Relaxed structures: AuAg5

Films of AuAg5 with (110) faces were cut to different thicknesses. Each has the bulk's composition, and bare surfaces. Indices refer to the conventional cell of the ordered crystal (P4/mmm). On the cubic axes of the simpler crystal in which Ag and Au aren't told apart, (110) is of the type {100}. The in-plane lattice was held at the bulk's, and all atoms relaxed.

AuAg5 (P4/mmm), relaxed in AM05 (SIESTA):
{"group": "P4/mmm", "cell": {"a": 2.867, "c": 12.305}, "sites": [["Ag", "1a", 0, 0, 0], ["Ag", "2g", 0, 0, 0.3325], ["Ag", "2h", 0.5, 0.5, 0.1663], ["Au", "1d", 0.5, 0.5, 0.5]]}

The (110) surface of AuAg5 (P4/mmm), 4.1 Å film, relaxed in r2SCAN (our DFT code):
12
Lattice="12.4359 0 0 0 4.0858 0 0 0 15.0414" pbc="T T F"
Au 6.218 0 6.504
Ag 0 2.043 6.55
Ag 4.194 2.043 6.52
Ag 8.242 2.043 6.52
Ag 2.1 0 6.56
Ag 10.336 0 6.56
Ag 0 0 8.492
Ag 4.194 0 8.522
Ag 8.242 0 8.522
Ag 2.1 2.043 8.481
Au 6.218 2.043 8.537
Ag 10.336 2.043 8.481

The (110) surface of AuAg5 (P4/mmm), 4.1 Å film, relaxed in PBEsol (our DFT code):
12
Lattice="12.2543 0 0 0 4.0417 0 0 0 15.0414" pbc="T T F"
Au 6.127 0 6.529
Ag 4.122 2.021 6.526
Ag 8.132 2.021 6.526
Ag 2.066 0 6.563
Ag 10.188 0 6.563
Ag 0 2.021 6.557
Ag 0 0 8.485
Ag 4.122 0 8.516
Ag 8.132 0 8.516
Ag 2.066 2.021 8.478
Au 6.127 2.021 8.513
Ag 10.188 2.021 8.478

The (110) surface of AuAg5 (P4/mmm), 4.1 Å film, relaxed in AM05 (SIESTA):
12
Lattice="12.3144 0 0 0 4.0533 0 0 0 15.0414" pbc="T T F"
Ag 2.077 0 6.546
Au 6.157 0 6.499
Ag 10.237 0 6.546
Ag 0 2.027 6.534
Ag 4.147 2.027 6.507
Ag 8.167 2.027 6.507
Ag 0 0 8.507
Ag 4.147 0 8.534
Ag 8.167 0 8.534
Ag 2.077 2.027 8.495
Au 6.157 2.027 8.543
Ag 10.237 2.027 8.495

The (110) surface of AuAg5 (P4/mmm), 6.1 Å film, relaxed in r2SCAN (our DFT code):
18
Lattice="12.4359 0 0 0 4.0858 0 0 0 17.0828" pbc="T T F"
Ag 2.087 0 6.54
Au 6.218 0 6.536
Ag 10.348 0 6.54
Ag 4.187 2.043 6.496
Ag 8.249 2.043 6.496
Ag 0 2.043 6.559
Ag 0 0 8.541
Ag 4.142 0 8.541
Ag 8.294 0 8.541
Ag 2.106 2.043 8.541
Au 6.218 2.043 8.541
Ag 10.33 2.043 8.541
Ag 2.087 0 10.542
Au 6.218 0 10.547
Ag 10.348 0 10.542
Ag 0 2.043 10.524
Ag 4.187 2.043 10.587
Ag 8.249 2.043 10.587

The (110) surface of AuAg5 (P4/mmm), 6.1 Å film, relaxed in PBEsol (our DFT code):
18
Lattice="12.2543 0 0 0 4.0417 0 0 0 17.0828" pbc="T T F"
Ag 4.118 2.021 6.52
Ag 8.136 2.021 6.52
Ag 2.052 0 6.556
Au 6.127 0 6.565
Ag 10.202 0 6.556
Ag 0 2.021 6.573
Ag 0 0 8.541
Ag 4.073 0 8.541
Ag 8.181 0 8.541
Ag 2.065 2.021 8.541
Au 6.127 2.021 8.541
Ag 10.189 2.021 8.541
Ag 2.052 0 10.527
Au 6.127 0 10.518
Ag 10.202 0 10.527
Ag 0 2.021 10.51
Ag 4.118 2.021 10.563
Ag 8.136 2.021 10.563

The (110) surface of AuAg5 (P4/mmm), 6.1 Å film, relaxed in AM05 (SIESTA):
18
Lattice="12.3144 0 0 0 4.0533 0 0 0 17.0828" pbc="T T F"
Ag 2.066 0 6.541
Au 6.157 0 6.532
Ag 10.249 0 6.541
Ag 4.137 2.027 6.497
Ag 8.177 2.027 6.497
Ag 0 2.027 6.558
Ag 0 0 8.541
Ag 4.106 0 8.541
Ag 8.209 0 8.541
Ag 2.082 2.027 8.541
Au 6.157 2.027 8.541
Ag 10.232 2.027 8.541
Ag 2.066 0 10.542
Ag 10.249 0 10.542
Ag 0 2.027 10.525
Au 6.157 0 10.551
Ag 4.137 2.027 10.586
Ag 8.177 2.027 10.586

The (110) surface of AuAg5 (P4/mmm), 8.2 Å film, relaxed in r2SCAN (our DFT code):
24
Lattice="12.4359 0 0 0 4.0858 0 0 0 19.1242" pbc="T T F"
Ag 2.08 0 6.529
Ag 10.356 0 6.529
Ag 0 2.043 6.531
Ag 4.179 2.043 6.509
Ag 8.257 2.043 6.509
Au 6.218 0 6.579
Ag 0 0 8.538
Ag 4.118 0 8.536
Ag 8.318 0 8.536
Ag 2.075 2.043 8.52
Ag 10.361 2.043 8.52
Au 6.218 2.043 8.56
Ag 2.075 0 10.604
Au 6.218 0 10.564
Ag 10.361 0 10.604
Ag 0 2.043 10.586
Ag 4.118 2.043 10.588
Ag 8.318 2.043 10.588
Au 6.218 2.043 12.545
Ag 0 0 12.593
Ag 4.179 0 12.615
Ag 8.257 0 12.615
Ag 2.08 2.043 12.595
Ag 10.356 2.043 12.595

The (110) surface of AuAg5 (P4/mmm), 8.2 Å film, relaxed in PBEsol (our DFT code):
24
Lattice="12.2543 0 0 0 4.0417 0 0 0 19.1242" pbc="T T F"
Ag 4.116 2.021 6.538
Ag 8.138 2.021 6.538
Ag 2.049 0 6.559
Au 6.127 0 6.604
Ag 10.205 0 6.559
Ag 0 2.021 6.561
Ag 0 0 8.549
Ag 4.059 0 8.548
Ag 8.195 0 8.548
Ag 2.043 2.021 8.533
Ag 10.211 2.021 8.533
Au 6.127 2.021 8.566
Ag 2.043 0 10.591
Au 6.127 0 10.558
Ag 10.211 0 10.591
Ag 0 2.021 10.575
Ag 4.059 2.021 10.576
Ag 8.195 2.021 10.576
Au 6.127 2.021 12.52
Ag 0 0 12.564
Ag 4.116 0 12.587
Ag 8.138 0 12.587
Ag 2.049 2.021 12.565
Ag 10.205 2.021 12.565

The (110) surface of AuAg5 (P4/mmm), 8.2 Å film, relaxed in AM05 (SIESTA):
24
Lattice="12.3144 0 0 0 4.0533 0 0 0 19.1242" pbc="T T F"
Ag 2.056 0 6.537
Ag 10.258 0 6.537
Ag 0 2.027 6.538
Ag 4.128 2.027 6.519
Ag 8.186 2.027 6.519
Au 6.157 0 6.574
Ag 0 0 8.547
Ag 4.083 0 8.544
Ag 8.231 0 8.544
Ag 2.053 2.027 8.533
Ag 10.261 2.027 8.533
Au 6.157 2.027 8.564
Ag 2.053 0 10.591
Au 6.157 0 10.56
Ag 10.261 0 10.591
Ag 0 2.027 10.577
Ag 4.083 2.027 10.58
Ag 8.231 2.027 10.58
Ag 0 0 12.586
Ag 4.128 0 12.605
Ag 8.186 0 12.605
Ag 2.056 2.027 12.587
Au 6.157 2.027 12.551
Ag 10.258 2.027 12.587
